Relaxed structures: NbPtTe4

In NbPtTe4, every Te atom was replaced by S or Se. Each began in the structure of NbPtTe4, and the atoms and the lattice relaxed within its symmetry.

NbPtTe4 (C2/m), unstable to distortion according to a learned potential, relaxed in vdW-DF2 (SIESTA) (doubtful: it relaxed to a cell whose proportions differ from the given one's by over 8%):
{"group": "C2/m", "cell": {"a": 15.057, "b": 4.073, "c": 7.184, "beta": 118.34}, "sites": [["Nb", "2a", 0, 0, 0], ["Pt", "2d", 0, 0.5, 0.5], ["Te", "4i", 0.1214, 0, 0.7886], ["Te", "4i", 0.1253, 0.5, 0.2978]]}

NbPtS4 (C2/m), unstable to distortion according to a learned potential, relaxed in vdW-DF2 (SIESTA):
{"group": "C2/m", "cell": {"a": 13.179, "b": 3.648, "c": 6.281, "beta": 118.27}, "sites": [["Nb", "2a", 0, 0, 0], ["Pt", "2d", 0, 0.5, 0.5], ["S", "4i", 0.1201, 0, 0.4526], ["S", "4i", 0.123, 0.5, 0.9516]]}

NbPtSe4 (C2/m), unstable to distortion according to a learned potential, relaxed in vdW-DF2 (SIESTA):
{"group": "C2/m", "cell": {"a": 13.991, "b": 3.813, "c": 6.603, "beta": 117.8}, "sites": [["Nb", "2a", 0, 0, 0], ["Pt", "2d", 0, 0.5, 0.5], ["Se", "4i", 0.1219, 0, 0.4526], ["Se", "4i", 0.1246, 0.5, 0.9527]]}
